Relaxed structures: NaGdS2

One point defect at a time was put into NaGdS2: Na vacancy; S vacancy; Na interstitial. The perfect cell has 28 atoms. Its lattice was held, and the atoms relaxed.

A neutral Na vacancy in NaGdS2 (R-3m), 28-atom cell, spin-polarized, relaxed in PBEsol (VASP):
{"group": "R-3", "cell": {"a": 10.533, "c": 19.708}, "sites": [["Gd", "3b", 0, 0, 0.5], ["Gd", "18f", 0.0477, 0.2368, 0.1644], ["Na", "18f", 0.0501, 0.2418, 0.667], ["S", "6c", 0, 0, 0.242], ["S", "18f", 0.0489, 0.2379, 0.4236], ["S", "18f", 0.0489, 0.2431, 0.9084]]}

A neutral Na interstitial in NaGdS2 (R-3m), 28-atom cell, spin-polarized, relaxed in PBEsol (VASP):
{"group": "R3", "cell": {"a": 10.533, "c": 19.708}, "sites": [["Gd", "3a", 0, 0, 0.9415], ["Gd", "9b", 0.0505, 0.242, 0.5951], ["Gd", "9b", 0.1425, 0.7114, 0.928], ["Na", "3a", 0, 0, 0.4287], ["Na", "3a", 0, 0, 0.7888], ["Na", "9b", 0.0435, 0.2389, 0.0969], ["Na", "9b", 0.1132, 0.7287, 0.4265], ["S", "3a", 0, 0, 0.184], ["S", "3a", 0, 0, 0.6648], ["S", "9b", 0.0438, 0.2362, 0.3384], ["S", "9b", 0.0488, 0.2348, 0.8533], ["S", "9b", 0.1387, 0.713, 0.6751], ["S", "9b", 0.1482, 0.719, 0.1859]]}
